Relaxed structures: Sr2Rh4ZnSn3

One point defect at a time was put into Sr2Rh4ZnSn3: Sn vacancy (4-fold site); Zn-on-Sn antisite (4-fold site). The perfect cell has 30 atoms. Its lattice was held, and the atoms relaxed.

A neutral Sn vacancy (4-fold site) in Sr2Rh4ZnSn3 (P-4m2), 30-atom cell, relaxed in r2SCAN:
{"group": "C222", "cell": {"a": 6.333, "b": 18.999, "c": 10.665}, "sites": [["Rh", "2a", 0, 0, 0], ["Rh", "2b", 0, 0.5, 0], ["Rh", "4g", 0, 0.1653, 0], ["Rh", "4g", 0, 0.3346, 0], ["Rh", "4k", 0.25, 0.25, 0.379], ["Rh", "8l", 0.2364, 0.0785, 0.6135], ["Sn", "4h", 0, 0.3373, 0.5], ["Sn", "4k", 0.25, 0.25, 0.1284], ["Sn", "8l", 0.2485, 0.4172, 0.8662], ["Sr", "4k", 0.25, 0.25, 0.7464], ["Sr", "8l", 0.245, 0.0814, 0.2595], ["Zn", "2c", 0, 0.5, 0.5], ["Zn", "4h", 0, 0.1662, 0.5]]}

A neutral Sn vacancy (4-fold site) in Sr2Rh4ZnSn3 (P-4m2), 30-atom cell, relaxed in PBEsol:
{"group": "C222", "cell": {"a": 6.267, "b": 18.802, "c": 10.661}, "sites": [["Rh", "2a", 0, 0, 0], ["Rh", "2b", 0, 0.5, 0], ["Rh", "4g", 0, 0.163, 0], ["Rh", "4g", 0, 0.3367, 0], ["Rh", "4k", 0.25, 0.25, 0.383], ["Rh", "8l", 0.1737, 0.0582, 0.5864], ["Sn", "4h", 0, 0.3468, 0.5], ["Sn", "4k", 0.25, 0.25, 0.1299], ["Sn", "8l", 0.2498, 0.4187, 0.8586], ["Sr", "4k", 0.25, 0.25, 0.7425], ["Sr", "8l", 0.2443, 0.0829, 0.2574], ["Zn", "2c", 0, 0.5, 0.5], ["Zn", "4h", 0, 0.1681, 0.5]]}

A neutral Zn-on-Sn antisite (4-fold site) in Sr2Rh4ZnSn3 (P-4m2), 30-atom cell, relaxed in r2SCAN:
{"group": "C222", "cell": {"a": 6.333, "b": 18.999, "c": 10.665}, "sites": [["Rh", "2a", 0, 0, 0], ["Rh", "2b", 0, 0.5, 0], ["Rh", "4g", 0, 0.1666, 0], ["Rh", "4g", 0, 0.3334, 0], ["Rh", "4k", 0.25, 0.25, 0.3789], ["Rh", "8l", 0.2425, 0.08, 0.6202], ["Sn", "4h", 0, 0.3359, 0.5], ["Sn", "4k", 0.25, 0.25, 0.1299], ["Sn", "8l", 0.2496, 0.4166, 0.8698], ["Sr", "4k", 0.25, 0.25, 0.7464], ["Sr", "8l", 0.2483, 0.0824, 0.2541], ["Zn", "2c", 0, 0.5, 0.5], ["Zn", "2d", 0, 0, 0.5], ["Zn", "4h", 0, 0.165, 0.5]]}

A neutral Zn-on-Sn antisite (4-fold site) in Sr2Rh4ZnSn3 (P-4m2), 30-atom cell, relaxed in PBEsol:
{"group": "C222", "cell": {"a": 6.267, "b": 18.802, "c": 10.661}, "sites": [["Rh", "2a", 0, 0, 0], ["Rh", "2b", 0, 0.5, 0], ["Rh", "4g", 0, 0.1665, 0], ["Rh", "4g", 0, 0.3334, 0], ["Rh", "4k", 0.25, 0.25, 0.3776], ["Rh", "8l", 0.2422, 0.0801, 0.6214], ["Sn", "4h", 0, 0.3359, 0.5], ["Sn", "4k", 0.25, 0.25, 0.1307], ["Sn", "8l", 0.2495, 0.4166, 0.8687], ["Sr", "4k", 0.25, 0.25, 0.7463], ["Sr", "8l", 0.2481, 0.0824, 0.2546], ["Zn", "2c", 0, 0.5, 0.5], ["Zn", "2d", 0, 0, 0.5], ["Zn", "4h", 0, 0.1652, 0.5]]}
